Computed properties of HfZrCN (I41md)

The starting structure is that of ZrN (Fm-3m), with 1/2 of the N replaced by C and 1/2 of the Zr replaced by Hf in one ordered arrangement.

Our DFT code relaxed the cell in r2SCAN, with our DFT code's soft PAW datasets, plane waves to 500 eV, Gaussian smearing of 0.1 eV. A copy was also relaxed with the hybrid HSE06 (our DFT code).

Computing times, on virtual CPUs of a shared AMD EPYC server
Method | k-points | One run
r2SCAN (our DFT code) | 11×11×11 | 1.9 min on 1 CPU
mBEEF (VASP) | 11×11×11 | not given
r2SCAN+SOC (our DFT code) | 11×11×11 | 1.8 min on 2 CPUs
HISS (our DFT code) | 9×9×9 | 67 s on 8 CPUs
HSE06 (our DFT code) | 9×9×9 | 66 s on 8 CPUs
One run is the wall time to compute the 8-atom cell from scratch, at fixed geometry with those k-points, plus any analysis of its bands, orbitals and charges, which differs between methods.

The formation energy's elemental references include diamond-cubic C. The resistivity is only the part that phonons cause in a perfect, ordered crystal, by the Boltzmann equation with harmonic phonons and no thermal expansion. In tests, half of 74 compounds measured 1.1 to 2 times r2SCAN's value, or 1.2 to 2.1 times PBEsol's, in part from their defects. A quarter measured more, carbides often several times as much, and a few about a third less than was computed. Spin-orbit coupling is left out, and can matter with Hf: in tests with Ta, W, Re, Ir and Pt, leaving it out put the resistivity 4 to 36% low. The mean over directions is the inverse of the mean conductivity, and is near a polycrystal's value. HSE06 tends to make a metal's bands too wide and its moments too large, so a GGA is often nearer to measurement.

The crystal is tetragonal (I41md). Its primitive cell in extended XYZ format, in Å:
8
Lattice="-2.3052 2.3052 4.6324 2.3052 -2.3052 4.6324 2.3052 2.3052 -4.6324" pbc="T T T"
C 0 0 4.655
C 2.305 0 2.339
N 0 0 9.242
N 0 2.305 2.294
Zr 0 0 2.34
Zr 2.305 0 0.024
Hf 0 0 6.924
Hf 2.305 0 4.608

Method | Formation energy (eV/atom) | Volume per atom (Å³) | Resistivity from phonons at 300 K (mean over directions), in μΩ cm
r2SCAN | −1.580 | 12.31 | 12.9
HSE06 | −1.504 | 12.21 | n/a

It has no band gap in r2SCAN, and the states at the Fermi level are mainly Zr d and Hf d. It has none in HISS or HSE06 either.

At 0 K, r2SCAN finds no imaginary vibration in a supercell of 512 atoms.